Relaxed structures: ZrTi4Ir

Films of ZrTi4Ir with (100) faces were cut to different thicknesses. Each has the bulk's composition, and bare surfaces. Indices refer to the conventional cell of the ordered crystal (C2/m). On the hexagonal axes of the simpler crystal in which Zr and Ir aren't told apart, (100) is of the type {10-10}. The in-plane lattice was held at the bulk's, and all atoms relaxed.

The (100) surface of ZrTi4Ir (C2/m), 4.0 Å film, relaxed in r2SCAN:
6
Lattice="5.5826 0 0 0 4.5236 0 0 0 16.1556" pbc="T T F"
Ti 3.49 0 6.924
Ti 0.694 0 6.972
Zr 2.71 2.262 8.078
Ir 5.501 2.262 8.078
Ti 1.93 0 9.232
Ti 4.726 0 9.183

The (100) surface of ZrTi4Ir (C2/m), 4.0 Å film, relaxed in PBEsol:
6
Lattice="5.5257 0 0 0 4.4926 0 0 0 16.1556" pbc="T T F"
Ti 3.462 0 6.931
Ti 0.686 0 6.98
Zr 2.682 2.246 8.078
Ir 5.445 2.246 8.078
Ti 1.903 0 9.224
Ti 4.679 0 9.176

The (100) surface of ZrTi4Ir (C2/m), 8.1 Å film, relaxed in r2SCAN:
12
Lattice="5.5826 0 0 0 4.5236 0 0 0 20.1867" pbc="T T F"
Ti 4.272 0 6.677
Ti 0.782 0 6.892
Zr 2.684 2.262 7.972
Ir 5.441 2.262 8.157
Ti 4.63 0 9.424
Ti 1.863 0 9.638
Ti 0.684 2.262 10.549
Ti 3.5 2.262 10.763
Ir 2.689 0 12.029
Zr 5.446 0 12.215
Ti 1.765 2.262 13.295
Ti 3.858 2.262 13.509

The (100) surface of ZrTi4Ir (C2/m), 8.1 Å film, relaxed in PBEsol:
12
Lattice="5.5257 0 0 0 4.4926 0 0 0 20.1867" pbc="T T F"
Ti 3.691 0 6.851
Ti 0.659 0 7.061
Zr 2.644 2.246 8.046
Ir 5.37 2.246 8.222
Ti 4.588 0 9.381
Ti 1.795 0 9.498
Ti 0.727 2.246 10.688
Ti 3.459 2.246 10.805
Ir 2.677 0 11.965
Zr 5.403 0 12.141
Ti 1.862 2.246 13.125
Ti 4.356 2.246 13.336

The (100) surface of ZrTi4Ir (C2/m), 12.1 Å film, relaxed in r2SCAN:
18
Lattice="5.5826 0 0 0 4.5236 0 0 0 24.2177" pbc="T T F"
Ti 4.284 0 6.625
Ti 0.801 0 6.854
Zr 2.708 2.262 7.966
Ir 5.469 2.262 8.105
Ti 4.628 0 9.369
Ti 1.887 0 9.614
Ti 0.693 2.262 10.47
Ti 3.525 2.262 10.815
Ir 2.629 0 12.109
Zr 5.42 0 12.109
Ti 1.733 2.262 13.402
Ti 4.564 2.262 13.748
Ti 3.37 0 14.604
Ti 0.63 0 14.848
Ir 5.371 2.262 16.112
Zr 2.549 2.262 16.252
Ti 4.456 0 17.364
Ti 0.974 0 17.593

The (100) surface of ZrTi4Ir (C2/m), 12.1 Å film, relaxed in PBEsol:
18
Lattice="5.5257 0 0 0 4.4926 0 0 0 24.2177" pbc="T T F"
Ti 3.866 0 6.809
Ti 0.74 0 7.026
Zr 2.694 2.246 8.082
Ir 5.425 2.246 8.181
Ti 4.579 0 9.407
Ti 1.84 0 9.582
Ti 0.716 2.246 10.56
Ti 3.489 2.246 10.869
Ir 2.602 0 12.109
Zr 5.365 0 12.109
Ti 1.714 2.246 13.349
Ti 4.488 2.246 13.658
Ti 3.364 0 14.636
Ti 0.625 0 14.811
Ir 5.305 2.246 16.037
Zr 2.51 2.246 16.135
Ti 4.464 0 17.192
Ti 1.338 0 17.408

The (100) surface of ZrTi4Ir (C2/m), 16.1 Å film, relaxed in r2SCAN:
24
Lattice="5.5826 0 0 0 4.5236 0 0 0 28.2488" pbc="T T F"
Ti 4.297 0 6.591
Ti 0.815 0 6.822
Zr 2.726 2.262 7.929
Ir 5.482 2.262 8.072
Ti 4.642 0 9.338
Ti 1.899 0 9.567
Ti 0.709 2.262 10.437
Ti 3.55 2.262 10.78
Ir 2.653 0 12.055
Zr 5.447 0 12.087
Ti 1.742 2.262 13.355
Ti 4.602 2.262 13.724
Ti 3.365 0 14.525
Ti 0.643 0 14.893
Zr 2.52 2.262 16.161
Ir 5.314 2.262 16.194
Ti 4.417 0 17.468
Ti 1.676 0 17.811
Ti 0.485 2.262 18.682
Ti 3.325 2.262 18.911
Ir 2.485 0 20.177
Zr 5.242 0 20.32
Ti 1.569 2.262 21.427
Ti 3.67 2.262 21.658

The (100) surface of ZrTi4Ir (C2/m), 16.1 Å film, relaxed in PBEsol:
24
Lattice="5.5257 0 0 0 4.4926 0 0 0 28.2488" pbc="T T F"
Ti 3.877 0 6.8
Ti 0.739 0 7.019
Zr 2.692 2.246 8.075
Ir 5.419 2.246 8.18
Ti 4.579 0 9.409
Ti 1.837 0 9.573
Ti 0.716 2.246 10.559
Ti 3.5 2.246 10.863
Ir 2.614 0 12.097
Zr 5.381 0 12.129
Ti 1.713 2.246 13.361
Ti 4.512 2.246 13.696
Ti 3.374 0 14.552
Ti 0.647 0 14.888
Zr 2.505 2.246 16.12
Ir 5.272 2.246 16.152
Ti 4.386 0 17.386
Ti 1.644 0 17.689
Ti 0.523 2.246 18.676
Ti 3.307 2.246 18.84
Ir 2.467 0 20.069
Zr 5.194 0 20.173
Ti 1.621 2.246 21.23
Ti 4.009 2.246 21.449
